HfTiZnCu (P4mm)

HfTiZnCu was modelled from HfTiAuCu (P4mm) by replacing Au by Zn.

Structure relaxed by r2SCAN in our DFT code. Relaxed separately: PBEsol (our DFT code).

Computing times, on virtual CPUs of a shared AMD EPYC server
Method | k-points | One run
r2SCAN (our DFT code) | 11×11×6 | 53 s on 1 CPU
PBEsol (our DFT code) | 11×11×6 | 34 s on 1 CPU
MS2 (GPAW) | 11×11×6 | not given
mBEEF (VASP) | 11×11×6 | not given
HSE06 (our DFT code) | 9×9×5 | 64 s on 2 CPUs
HISS (our DFT code) | 9×9×5 | 82 s on 2 CPUs
One run is the wall time to compute the 4-atom cell from scratch, at fixed geometry with those k-points, plus any analysis of its bands, orbitals and charges, which differs between methods.

The plasma energy is the unscreened one, from the bands' slopes on the Fermi surface, which was sampled on a fine grid of its own, and not on the k-mesh. It is not the plasmon's energy, which is shifted by transitions between bands. Among metals that have been measured, Drude fits to optical data mostly come within 10% of such values for simple and noble metals. They are up to about 40% lower for transition metals and their compounds, and lower still for strongly correlated ones. The mean over directions is a root mean square, and can be far from the value in any one direction: here the values in the basal plane and along c differ by a factor of up to 1.7. Spin-orbit coupling can matter with Hf: in tests on metals with 5d elements, it lowered the plasma energy by 5% typically and 17% at most. The resistivity is only the part that phonons cause in a perfect, ordered crystal, by the Boltzmann equation with harmonic phonons and no thermal expansion. In tests, half of 74 compounds measured 1.1 to 2 times r2SCAN's value, or 1.2 to 2.1 times PBEsol's, in part from their defects. A quarter measured more, carbides often several times as much, and a few about a third less than was computed. Spin-orbit coupling is left out, and can matter with Hf: in tests with Ta, W, Re, Ir and Pt, leaving it out put the resistivity 4 to 36% low. The mean over directions is the inverse of the mean conductivity, and is near a polycrystal's value.

The crystal is tetragonal (P4mm). Its primitive cell in POSCAR format:
HfTiZnCu
1.0
3.1787 0 0
0 3.1787 0
0 0 6.3554
Ti Cu Hf Zn
1 1 1 1
Direct
0.5 0.5 0.2936
0.5 0.5 0.7397
0 0 0.0026
0 0 0.5399

Formation energy (eV/atom): r2SCAN gives −0.149, PBEsol gives −0.142
Volume per atom (Å³): r2SCAN gives 16.05, PBEsol gives 15.71
Resistivity from phonons at 300 K (mean over directions), in μΩ cm: r2SCAN gives 23.1, PBEsol gives 24.3
Drude plasma energy (mean over directions), in eV: r2SCAN gives 3.69, PBEsol gives 3.77

It has no band gap in r2SCAN, and the states at the Fermi level are mainly Ti d and Hf d. It has none in HSE06 or HISS either.

At 0 K, r2SCAN finds no imaginary vibration in a supercell of 128 atoms.